Relaxed structures from a DFT study of P on B's site in BAs (F-43m); neutral

They can include metastable forms, forms that only their symmetry keeps from distorting, and reference structures, such as a clean host or a free molecule. Many lattices were held, and may come from another functional.

A supercell with the defect (32 As, 31 B and 1 P atoms), relaxed in r2SCAN:
64
Lattice="0 9.573 0 -9.573 0 0 0 0 9.573" pbc="T T T"
B -4.787 0 0.002
P 0 -0.001 0.002
B -2.424 2.424 0.01
B -4.787 4.787 0.002
B 0 4.787 0.002
B -7.149 7.149 0.01
As -3.591 1.199 1.201
As -5.97 3.603 1.2
As -1.199 3.591 1.201
As -8.374 5.982 1.201
As -3.603 5.97 1.2
As -5.982 8.374 1.201
As -8.219 1.354 1.357
As -1.355 8.218 1.357
B -2.424 0.008 2.427
B -4.786 2.394 2.396
B -0.008 2.424 2.426
B -7.179 4.787 2.396
B -2.394 4.786 2.396
B -9.565 7.149 2.427
B -4.787 7.179 2.396
B -7.149 9.565 2.426
As -5.97 1.198 3.605
As -1.199 1.199 3.593
As -8.375 3.603 3.605
As -3.589 3.589 3.591
As -5.985 5.985 3.591
As -1.198 5.97 3.605
As -8.374 8.374 3.593
As -3.603 8.375 3.605
B -4.787 0 4.789
B 0 0 4.789
B -7.179 2.394 4.789
B -2.394 2.394 4.788
B -4.787 4.787 4.789
B 0 4.787 4.789
B -7.179 7.179 4.788
B -2.394 7.179 4.789
As -8.374 1.199 5.984
As -3.603 1.198 5.972
As -5.985 3.588 5.987
As -1.198 3.603 5.972
As -8.375 5.97 5.972
As -3.588 5.985 5.987
As -5.97 8.375 5.972
As -1.199 8.374 5.984
B -7.149 0.008 7.151
B -9.565 2.424 7.151
B -4.787 2.394 7.181
B -7.179 4.786 7.181
B -2.394 4.787 7.182
B -0.008 7.149 7.151
B -4.786 7.18 7.181
B -2.424 9.565 7.151
As -1.354 1.354 8.221
As -8.219 8.219 8.22
As -5.982 1.199 8.376
As -8.374 3.591 8.376
As -3.603 3.603 8.377
As -5.97 5.97 8.377
As -1.199 5.982 8.376
As -3.591 8.374 8.376
B -7.149 2.424 9.567
B -2.424 7.149 9.568

A supercell with the defect (108 As, 107 B and 1 P atoms), relaxed in r2SCAN:
216
Lattice="0 14.3596 0 -14.3596 0 0 0 0 14.3596" pbc="T T T"
B -11.938 2.422 0.011
B -7.182 2.393 0.001
B -2.45 2.442 0.005
B -9.561 4.798 0.002
B -4.809 4.81 0.001
B -0.005 4.787 0.005
B -11.966 7.177 0.001
B -7.177 7.182 -0.001
B -2.395 7.18 0
B -9.549 9.55 0.001
B -11.918 11.909 0.005
B -7.18 11.965 0
B -9.573 14.354 0.005
As -8.376 1.195 1.2
As -3.602 1.206 1.197
As -10.749 3.611 1.208
As -5.99 3.595 1.198
As -1.205 3.594 1.205
As -13.165 5.984 1.2
As -8.37 5.99 1.199
As -3.595 5.988 1.198
As -10.765 8.37 1.198
As -5.984 8.376 1.197
As -1.196 8.373 1.196
As -13.154 10.757 1.197
As -8.371 10.765 1.198
As -3.597 10.762 1.194
As -10.765 13.155 1.205
As -5.986 13.163 1.196
As -1.28 13.08 1.28
As -12.994 1.365 1.42
B -7.18 0 2.395
B -2.407 0.025 2.407
B -9.564 2.395 2.4
B -4.793 2.398 2.396
B -11.965 4.796 2.4
B -7.179 4.79 2.396
B -2.397 4.794 2.397
B -9.57 7.18 2.396
B -4.786 7.183 2.394
B 0 7.18 2.395
B -11.961 9.566 2.396
B -7.177 9.574 2.394
B -2.39 9.574 2.39
B -14.335 11.953 2.407
B -9.565 11.963 2.397
B -4.785 11.969 2.39
B -0.005 2.442 2.45
B -11.918 14.354 2.45
As -10.736 1.198 3.624
As -5.987 1.199 3.593
As -1.197 1.206 3.602
As -13.162 3.624 3.624
As -8.373 3.593 3.595
As -3.592 3.592 3.592
As -10.767 5.987 3.595
As -5.982 5.985 3.591
As -1.198 5.988 3.595
As -13.16 8.372 3.593
As -8.374 8.377 3.591
As -3.59 8.379 3.59
As -10.767 10.768 3.592
As -5.981 10.77 3.59
As -1.194 10.762 3.597
As -13.154 13.163 3.602
As -8.371 13.161 3.595
As -3.597 13.166 3.597
B -14.357 0.002 4.791
B -9.549 -0.001 4.809
B -4.791 0.007 4.791
B -11.963 2.397 4.796
B -7.18 2.395 4.791
B -2.396 2.398 4.793
B -9.573 4.787 4.79
B -4.788 4.79 4.788
B -0.001 4.81 4.809
B -11.965 7.18 4.791
B -7.179 7.18 4.787
B -2.394 7.183 4.786
B -14.353 9.569 4.791
B -9.57 9.572 4.788
B -4.784 9.575 4.784
B -11.961 11.964 4.793
B -7.177 11.966 4.786
B -2.39 11.969 4.785
As -13.161 1.198 5.989
As -8.369 1.196 5.994
As -3.593 1.199 5.987
As -10.768 3.591 5.991
As -5.985 3.592 5.985
As -1.198 3.595 5.99
As -13.164 5.99 5.994
As -8.377 5.983 5.985
As -3.591 5.985 5.982
As -10.768 8.375 5.985
As -5.983 8.377 5.983
As -1.197 8.376 5.984
As -13.16 10.767 5.987
As -8.374 10.768 5.982
As -3.59 10.77 5.981
As -10.765 13.162 5.99
As -5.984 13.163 5.984
As -1.196 13.163 5.986
B -11.966 -0.001 7.182
B -7.177 0.001 7.177
B -2.395 0 7.18
B -9.573 2.393 7.185
B -4.791 2.395 7.18
B -0.001 2.393 7.182
B -11.967 4.786 7.185
B -7.182 4.786 7.182
B -2.396 4.79 7.179
B -9.573 7.178 7.182
B -4.787 7.18 7.179
B 0.001 7.182 7.177
B -11.965 9.568 7.18
B -7.179 9.572 7.179
B -2.394 9.574 7.177
B -9.57 11.963 7.179
B -4.786 11.966 7.177
B 0 11.965 7.18
As -10.771 1.194 8.379
As -5.994 1.196 8.369
As -1.2 1.195 8.376
As -13.166 3.588 8.379
As -8.38 3.589 8.38
As -3.595 3.593 8.373
As -10.771 5.98 8.38
As -5.985 5.983 8.377
As -1.199 5.99 8.37
As -13.164 8.365 8.369
As -8.377 8.374 8.377
As -3.591 8.377 8.374
As -10.767 10.764 8.373
As -5.982 10.768 8.374
As -1.198 10.765 8.371
As -13.165 13.159 8.376
As -8.37 13.16 8.37
As -3.595 13.161 8.371
B -4.809 -0.001 9.549
B -0.001 9.55 9.549
B -11.971 2.388 9.58
B -7.185 2.393 9.573
B -2.4 2.395 9.564
B -9.576 4.783 9.576
B -4.79 4.787 9.573
B -0.002 4.798 9.561
B -11.967 7.175 9.573
B -7.182 7.178 9.573
B -2.396 7.18 9.57
B -9.573 9.57 9.573
B -4.788 9.572 9.57
B -11.964 11.96 9.564
B -7.179 11.963 9.57
B -2.397 11.963 9.566
B -9.561 14.357 9.561
B -0.005 14.354 9.573
As -3.624 1.198 10.736
As -1.208 3.611 10.749
As -13.162 10.736 10.736
As -10.749 13.152 10.749
As -13.171 1.188 10.78
As -8.379 1.194 10.771
As -10.775 3.584 10.775
As -5.991 3.591 10.768
As -13.166 5.98 10.771
As -8.38 5.98 10.771
As -3.595 5.987 10.767
As -10.768 8.368 10.768
As -5.985 8.375 10.768
As -1.198 8.37 10.765
As -8.373 10.764 10.767
As -3.592 10.768 10.767
As -5.99 13.162 10.765
As -1.205 13.155 10.765
B -0.011 2.422 11.938
B -0.005 11.909 11.918
B -11.938 14.349 11.938
B -2.45 14.354 11.918
B -7.182 -0.001 11.966
B -9.58 2.388 11.971
B -4.796 2.397 11.963
B -11.971 4.779 11.971
B -7.185 4.786 11.967
B -2.4 4.796 11.965
B -9.573 7.175 11.967
B -4.791 7.18 11.965
B -0.001 7.177 11.966
B -11.963 9.564 11.963
B -7.18 9.568 11.965
B -2.396 9.566 11.961
B -9.564 11.96 11.965
B -4.793 11.964 11.961
As -1.42 1.365 12.994
As -12.995 12.94 12.995
As -10.78 1.188 13.171
As -5.989 1.198 13.161
As -13.171 3.58 13.171
As -8.379 3.588 13.166
As -3.624 3.624 13.162
As -10.771 5.98 13.166
As -5.994 5.99 13.164
As -1.2 5.984 13.165
As -13.161 8.371 13.161
As -8.369 8.365 13.164
As -3.593 8.372 13.16
As -10.736 10.736 13.162
As -5.987 10.767 13.16
As -1.197 10.757 13.154
As -8.376 13.159 13.165
As -3.602 13.163 13.154
P -14.299 0.06 14.299
B -2.407 11.953 14.335
B -4.791 0.002 14.357
B -14.357 9.568 14.357
B -4.791 9.569 14.353

A supercell with the defect (32 As, 31 B and 1 P atoms), relaxed in HSE06 with r2SCAN's correction to the forces for the k-mesh:
64
Lattice="0 9.5368 0 -9.5368 0 0 0 0 9.5368" pbc="T T T"
B -2.414 2.416 0.008
B -7.121 7.123 0.008
As -3.578 1.193 1.195
As -5.949 3.588 1.194
As -1.195 3.576 1.195
As -3.59 5.947 1.194
As -8.343 5.958 1.195
As -5.96 8.341 1.195
As -8.189 1.348 1.35
As -1.35 8.187 1.35
B -2.414 0.01 2.414
B -4.767 2.385 2.383
B -0.008 2.416 2.414
B -7.151 4.77 2.383
B -2.383 4.769 2.383
B -9.527 7.123 2.414
B -4.768 7.153 2.383
B -7.121 9.529 2.414
As -5.949 1.192 3.59
As -1.195 1.193 3.578
As -8.345 3.588 3.59
As -3.576 3.574 3.576
As -1.194 5.947 3.59
As -5.963 5.961 3.576
As -8.343 8.341 3.578
As -3.59 8.342 3.59
B -9.536 0.001 4.767
B -4.767 0.001 4.767
B -7.151 2.385 4.768
B -2.383 2.385 4.767
B -9.536 4.769 4.767
B -4.767 4.769 4.767
B -7.151 7.153 4.767
B -2.383 7.153 4.768
As -3.59 1.192 5.949
As -1.194 3.588 5.949
As -8.345 5.947 5.949
As -5.949 8.342 5.949
As -8.343 1.193 5.96
As -5.963 3.574 5.963
As -3.576 5.961 5.963
As -1.195 8.341 5.96
B -7.121 0.01 7.121
B -9.527 2.416 7.121
B -0.008 7.123 7.121
B -2.414 9.529 7.121
B -4.768 2.385 7.151
B -7.151 4.769 7.151
B -2.383 4.77 7.151
B -4.767 7.153 7.151
As -1.35 1.348 8.189
As -8.189 8.187 8.189
As -5.96 1.193 8.343
As -8.343 3.576 8.343
As -3.59 3.588 8.345
As -5.949 5.947 8.345
As -1.195 5.958 8.343
As -3.578 8.341 8.343
P -9.536 0.001 9.536
B -4.767 0.001 9.536
B -7.121 2.416 9.527
B -9.536 4.769 9.536
B -4.767 4.769 9.536
B -2.414 7.123 9.527

A supercell with the defect (32 As, 31 B and 1 P atoms), relaxed in PBEsol with r2SCAN's correction to the forces for the k-mesh:
64
Lattice="0 9.5552 0 -9.5552 0 0 0 0 9.5552" pbc="T T T"
B -2.412 2.42 0.008
B -7.136 7.144 0.008
P -0.034 9.521 0.034
As -3.582 1.198 1.197
As -5.962 3.593 1.196
As -1.195 3.586 1.196
As -8.358 5.973 1.197
As -3.603 5.952 1.196
As -5.969 8.36 1.196
As -8.208 1.347 1.332
As -1.401 8.154 1.401
B -2.428 0.013 2.428
B -4.774 2.39 2.386
B -0.008 2.42 2.412
B -7.166 4.781 2.386
B -2.387 4.779 2.387
B -9.542 7.127 2.428
B -4.777 7.168 2.387
B -7.136 9.547 2.412
As -5.96 1.196 3.594
As -1.197 1.198 3.582
As -8.359 3.595 3.594
As -3.581 3.581 3.581
As -5.975 5.974 3.581
As -1.196 5.952 3.603
As -8.357 8.358 3.582
As -3.603 8.359 3.603
B -9.552 0.003 4.773
B -4.78 0.002 4.78
B -7.162 2.393 4.772
B -2.386 2.39 4.774
B -9.553 4.775 4.78
B -4.773 4.782 4.773
B -7.166 7.169 4.774
B -2.387 7.168 4.777
As -8.356 1.2 5.965
As -3.594 1.196 5.96
As -5.971 3.584 5.971
As -1.196 3.593 5.962
As -8.359 5.961 5.96
As -3.581 5.974 5.975
As -5.962 8.359 5.962
As -1.196 8.36 5.969
B -7.133 0.019 7.133
B -9.537 2.422 7.133
B -0.008 7.144 7.136
B -2.412 9.547 7.136
B -4.772 2.393 7.162
B -7.162 4.783 7.162
B -2.386 4.781 7.166
B -4.774 7.169 7.166
As -1.332 1.347 8.208
As -8.208 8.224 8.208
As -5.965 1.199 8.356
As -8.356 3.591 8.356
As -3.594 3.595 8.359
As -5.96 5.961 8.359
As -1.197 5.973 8.358
As -3.582 8.358 8.358
B -7.133 2.422 9.537
B -2.428 7.127 9.542
B -4.773 0.003 9.552
B -9.552 4.782 9.552
B -4.78 4.775 9.553

A supercell with the defect (32 As, 31 B and 1 P atoms), relaxed in PBEsol with r2SCAN's correction to the forces for the k-mesh:
64
Lattice="0 9.5552 0 -9.5552 0 0 0 0 9.5552" pbc="T T T"
B -4.777 0.001 -0.001
P 0.001 0.001 -0.001
B -2.419 2.421 0.01
B -4.777 4.779 -0.001
B 0.001 4.779 -0.001
B -7.134 7.136 0.01
As -3.586 1.196 1.198
As -5.96 3.595 1.197
As -1.198 3.584 1.198
As -8.359 5.969 1.198
As -3.597 5.958 1.197
As -5.971 8.357 1.198
As -8.202 1.353 1.355
As -1.355 8.2 1.355
B -2.419 0.012 2.419
B -4.776 2.39 2.388
B -0.01 2.421 2.419
B -7.165 4.779 2.388
B -2.388 4.778 2.388
B -9.543 7.136 2.419
B -4.777 7.167 2.388
B -7.134 9.545 2.419
As -5.96 1.195 3.597
As -1.198 1.196 3.586
As -8.36 3.595 3.597
As -3.583 3.581 3.583
As -5.974 5.973 3.583
As -1.197 5.958 3.597
As -8.359 8.357 3.586
As -3.597 8.358 3.597
B -4.777 0.001 4.777
B 0.001 0.001 4.777
B -7.165 2.39 4.777
B -2.388 2.39 4.776
B -4.777 4.779 4.777
B 0.001 4.779 4.777
B -7.165 7.167 4.776
B -2.388 7.167 4.777
As -8.359 1.196 5.971
As -3.597 1.195 5.96
As -5.974 3.581 5.974
As -1.197 3.595 5.96
As -8.36 5.958 5.96
As -3.583 5.973 5.974
As -5.96 8.358 5.96
As -1.198 8.357 5.971
B -7.134 0.012 7.134
B -9.543 2.421 7.134
B -0.01 7.136 7.134
B -2.419 9.545 7.134
B -4.777 2.39 7.165
B -7.165 4.778 7.165
B -2.388 4.779 7.165
B -4.776 7.167 7.165
As -1.355 1.353 8.202
As -8.202 8.2 8.202
As -5.971 1.196 8.359
As -8.359 3.584 8.359
As -3.597 3.595 8.36
As -5.96 5.958 8.36
As -1.198 5.969 8.359
As -3.586 8.357 8.359
B -7.134 2.421 9.543
B -2.419 7.136 9.543
